Relaxed structures: SrGe3

In SrGe3, one Ge atom in 24 (site 2 of 2) was replaced by Si or Ga. All runs used one cell of 32 atoms, in which the atoms and the lattice relaxed.

SrGe3 (I4/mmm), relaxed in r2SCAN (doubtful: the k-mesh, or the interpolation on it, may be too coarse):
{"group": "I4/mmm", "cell": {"a": 7.714, "c": 12.178}, "sites": [["Ge", "8i", 0, 0.3386, 0], ["Ge", "16m", 0.1847, 0.1847, 0.3948], ["Sr", "4d", 0, 0.5, 0.25], ["Sr", "4e", 0, 0, 0.1733]]}

SrGe3 (I4/mmm), relaxed in PBEsol:
{"group": "I4/mmm", "cell": {"a": 7.63, "c": 12.015}, "sites": [["Ge", "8i", 0, 0.3358, 0], ["Ge", "16m", 0.1835, 0.1835, 0.3922], ["Sr", "4d", 0, 0.5, 0.25], ["Sr", "4e", 0, 0, 0.1717]]}

SrGe3 (I4/mmm), relaxed in HSE06:
{"group": "I4/mmm", "cell": {"a": 7.694, "c": 12.212}, "sites": [["Ge", "8i", 0, 0.3386, 0], ["Ge", "16m", 0.1843, 0.1843, 0.3945], ["Sr", "4d", 0, 0.5, 0.25], ["Sr", "4e", 0, 0, 0.1733]]}

SrGe3 (I4/mmm), relaxed in HISS:
{"group": "I4/mmm", "cell": {"a": 7.67, "c": 12.201}, "sites": [["Ge", "8i", 0, 0.3396, 0], ["Ge", "16m", 0.1855, 0.1855, 0.396], ["Sr", "4d", 0, 0.5, 0.25], ["Sr", "4e", 0, 0, 0.1746]]}

Si substituting for Ge (site 2 of 2) in SrGe3 (I4/mmm), 1 in 24, relaxed in r2SCAN:
32
Lattice="0.0066 7.6985 -0.0058 7.6985 0.0066 -0.0058 0.0089 0.0089 -12.1749" pbc="T T T"
Ge 5.105 0.015 -12.175
Ge 0.015 5.105 -12.175
Ge 2.439 2.439 -10.898
Ge 5.29 2.44 -10.901
Ge 2.44 5.29 -10.901
Ge 5.295 5.295 -10.897
Sr 0.02 0.02 -10.062
Sr 3.85 0.026 -9.125
Sr 0.026 3.85 -9.125
Sr 3.845 3.845 -8.198
Ge 6.353 1.412 -7.381
Ge 6.286 6.286 -7.386
Ge 1.412 6.353 -7.381
Si 1.4 1.4 -7.305
Ge 3.818 1.252 -6.1
Ge 1.252 3.818 -6.1
Ge 6.46 3.852 -6.099
Ge 3.852 6.46 -6.099
Ge 1.439 1.439 -4.816
Ge 6.251 1.428 -4.825
Ge 1.428 6.251 -4.825
Ge 6.279 6.279 -4.816
Sr 3.86 3.86 -3.988
Sr 3.844 0.006 -3.047
Sr 0.006 3.844 -3.047
Sr 0.003 0.003 -2.119
Ge 2.438 2.438 -1.286
Ge 5.273 2.438 -1.29
Ge 2.438 5.273 -1.29
Ge 5.274 5.274 -1.29
Ge 2.61 0.008 -0.001
Ge 0.008 2.61 -0.001

Si substituting for Ge (site 2 of 2) in SrGe3 (I4/mmm), 1 in 24, relaxed in PBEsol:
32
Lattice="0.0041 7.6133 -0.0048 7.6133 0.0041 -0.0048 0.0073 0.0073 -12.0148" pbc="T T T"
Ge 5.07 0.013 -12.015
Ge 0.013 5.07 -12.015
Ge 2.423 2.423 -10.728
Ge 5.218 2.424 -10.725
Ge 2.424 5.218 -10.725
Ge 5.221 5.221 -10.718
Sr 0.02 0.02 -9.944
Sr 3.802 0.024 -9.008
Sr 0.024 3.802 -9.008
Sr 3.801 3.801 -8.075
Ge 6.274 1.389 -7.305
Ge 6.219 6.219 -7.32
Ge 1.389 6.274 -7.305
Si 1.387 1.387 -7.234
Ge 3.777 1.256 -6.028
Ge 1.256 3.777 -6.028
Ge 6.363 3.807 -6.021
Ge 3.807 6.363 -6.021
Ge 1.395 1.395 -4.721
Ge 6.205 1.396 -4.722
Ge 1.396 6.205 -4.722
Ge 6.221 6.221 -4.721
Sr 3.811 3.811 -3.956
Sr 3.803 0.006 -3.009
Sr 0.006 3.803 -3.009
Sr 0.003 0.003 -2.066
Ge 2.415 2.415 -1.301
Ge 5.209 2.416 -1.302
Ge 2.416 5.209 -1.302
Ge 5.208 5.208 -1.301
Ge 2.561 0.008 -0.003
Ge 0.008 2.561 -0.003

Si substituting for Ge (site 2 of 2) in SrGe3 (I4/mmm), 1 in 24, relaxed in HSE06:
32
Lattice="0.0049 7.6791 -0.007 7.6791 0.0049 -0.007 0.0107 0.0107 -12.2082" pbc="T T T"
Ge 5.094 0.016 -12.209
Ge 0.016 5.094 -12.209
Ge 2.439 2.439 -10.93
Ge 5.275 2.438 -10.929
Ge 2.438 5.275 -10.929
Ge 5.281 5.281 -10.925
Sr 0.023 0.023 -10.087
Sr 3.84 0.028 -9.15
Sr 0.028 3.84 -9.15
Sr 3.834 3.834 -8.222
Ge 6.338 1.405 -7.402
Ge 1.405 6.338 -7.402
Ge 6.268 6.268 -7.414
Si 1.398 1.398 -7.335
Ge 3.814 1.25 -6.117
Ge 1.25 3.814 -6.117
Ge 6.445 3.842 -6.116
Ge 3.842 6.445 -6.116
Ge 1.43 1.43 -4.835
Ge 6.239 1.42 -4.834
Ge 1.42 6.239 -4.834
Ge 6.264 6.264 -4.828
Sr 3.849 3.849 -3.998
Sr 3.834 0.006 -3.056
Sr 0.006 3.834 -3.056
Sr 0.003 0.003 -2.124
Ge 2.432 2.432 -1.293
Ge 5.259 2.433 -1.297
Ge 2.433 5.259 -1.297
Ge 5.258 5.258 -1.297
Ge 2.602 0.006 -0.003
Ge 0.006 2.602 -0.003

Si substituting for Ge (site 2 of 2) in SrGe3 (I4/mmm), 1 in 24, relaxed in HISS:
32
Lattice="0.0058 7.6585 -0.0091 7.6585 0.0058 -0.0091 0.014 0.014 -12.1974" pbc="T T T"
Ge 5.074 0.021 -12.198
Ge 0.021 5.074 -12.198
Ge 2.43 2.43 -10.935
Ge 5.271 2.425 -10.941
Ge 2.425 5.271 -10.941
Ge 5.284 5.284 -10.94
Sr 0.026 0.026 -10.072
Sr 3.833 0.03 -9.136
Sr 0.03 3.833 -9.136
Sr 3.825 3.825 -8.221
Ge 6.339 1.393 -7.39
Ge 1.393 6.339 -7.39
Ge 6.258 6.258 -7.398
Si 1.384 1.384 -7.312
Ge 3.802 1.245 -6.097
Ge 1.245 3.802 -6.097
Ge 6.441 3.832 -6.104
Ge 3.832 6.441 -6.104
Ge 6.188 1.446 -4.864
Ge 1.446 6.188 -4.864
Ge 6.22 6.22 -4.855
Ge 1.459 1.459 -4.848
Sr 3.843 3.843 -3.972
Sr 3.824 0.008 -3.05
Sr 0.008 3.824 -3.05
Sr 7.665 7.665 -2.168
Ge 2.418 2.418 -1.274
Ge 5.254 2.424 -1.283
Ge 2.424 5.254 -1.283
Ge 5.251 5.251 -1.285
Ge 2.601 0.007 -0.003
Ge 0.007 2.601 -0.003

Ga substituting for Ge (site 2 of 2) in SrGe3 (I4/mmm), 1 in 24, relaxed in r2SCAN (doubtful: the k-mesh, or the interpolation on it, may be too coarse):
32
Lattice="-0.0013 7.7218 0.0095 7.7218 -0.0013 0.0095 -0.0146 -0.0146 -12.1616" pbc="T T T"
Ge 5.227 2.434 -10.889
Ge 2.434 5.227 -10.889
Ge 5.258 5.258 -10.86
Ge 2.421 2.421 -10.8
Sr -0.012 -0.012 -10.093
Sr 7.693 3.86 -9.117
Sr 3.86 7.693 -9.117
Sr 3.856 3.856 -8.151
Ge 6.301 1.421 -7.414
Ge 1.421 6.301 -7.414
Ga 1.308 1.308 -7.257
Ge 6.324 6.324 -7.323
Ge 3.817 1.238 -6.091
Ge 1.238 3.817 -6.091
Ge 6.465 3.866 -6.064
Ge 3.866 6.465 -6.064
Ge 6.335 1.417 -4.869
Ge 1.417 6.335 -4.869
Ge 6.293 6.293 -4.793
Ge 1.478 1.478 -4.652
Sr 3.866 3.866 -3.953
Sr 3.879 -0.003 -3.034
Sr -0.003 3.879 -3.034
Sr 7.712 7.712 -2.088
Ge 5.311 2.418 -1.281
Ge 2.418 5.311 -1.281
Ge 2.399 2.399 -1.225
Ge 5.283 5.283 -1.246
Ge 2.621 0.001 -0.006
Ge 5.115 0 -0.003
Ge 0.001 2.621 -0.006
Ge 0 5.115 -0.003

Ga substituting for Ge (site 2 of 2) in SrGe3 (I4/mmm), 1 in 24, relaxed in PBEsol:
32
Lattice="-0.0047 7.6373 0.0075 7.6373 -0.0047 0.0075 -0.0114 -0.0114 -11.9873" pbc="T T T"
Ge 5.174 2.408 -10.702
Ge 2.408 5.174 -10.702
Ge 5.201 5.201 -10.679
Ge 2.385 2.385 -10.626
Sr 7.619 7.619 -9.937
Sr 7.609 3.817 -8.986
Sr 3.817 7.609 -8.986
Sr 3.813 3.813 -8.029
Ge 6.231 1.405 -7.33
Ge 1.405 6.231 -7.33
Ga 1.323 1.323 -7.211
Ge 6.256 6.256 -7.247
Ge 3.787 1.25 -6.006
Ge 1.25 3.787 -6.006
Ge 6.376 3.822 -5.985
Ge 3.822 6.376 -5.985
Ge 6.282 1.385 -4.757
Ge 1.385 6.282 -4.757
Ge 6.233 6.233 -4.689
Ge 1.442 1.442 -4.567
Sr 3.822 3.822 -3.934
Sr 7.628 3.832 -2.984
Sr 3.832 7.628 -2.984
Sr 7.625 7.625 -2.03
Ge 2.401 2.401 -1.264
Ge 5.219 2.407 -1.298
Ge 2.407 5.219 -1.298
Ge 5.207 5.207 -1.267
Ge 2.563 0 0.002
Ge 5.075 -0.002 0.002
Ge 0 2.563 0.002
Ge -0.002 5.075 0.002

Ga substituting for Ge (site 2 of 2) in SrGe3 (I4/mmm), 1 in 24, relaxed in HSE06:
32
Lattice="-0.0031 7.715 0.0091 7.715 -0.0031 0.0091 -0.014 -0.014 -12.1807" pbc="T T T"
Ge 5.21 2.438 -10.909
Ge 2.438 5.21 -10.909
Ge 5.248 5.248 -10.867
Ge 2.421 2.421 -10.804
Sr 7.699 7.699 -10.099
Sr 7.685 3.856 -9.134
Sr 3.856 7.685 -9.134
Sr 3.853 3.853 -8.157
Ge 6.281 1.429 -7.45
Ge 1.429 6.281 -7.45
Ge 6.329 6.329 -7.325
Ga 1.265 1.265 -7.238
Ge 3.808 1.241 -6.096
Ge 1.241 3.808 -6.096
Ge 6.455 3.866 -6.073
Ge 3.866 6.455 -6.073
Ge 6.346 1.41 -4.898
Ge 1.41 6.346 -4.898
Ge 6.285 6.285 -4.794
Ge 1.489 1.489 -4.626
Sr 3.867 3.867 -3.957
Sr 3.881 -0.003 -3.04
Sr -0.003 3.881 -3.04
Sr 7.702 7.702 -2.094
Ge 5.318 2.41 -1.29
Ge 2.41 5.318 -1.29
Ge 2.395 2.395 -1.217
Ge 5.275 5.275 -1.241
Ge 2.623 0 -0.011
Ge 5.115 -0.002 -0.007
Ge 0 2.623 -0.011
Ge -0.002 5.115 -0.007
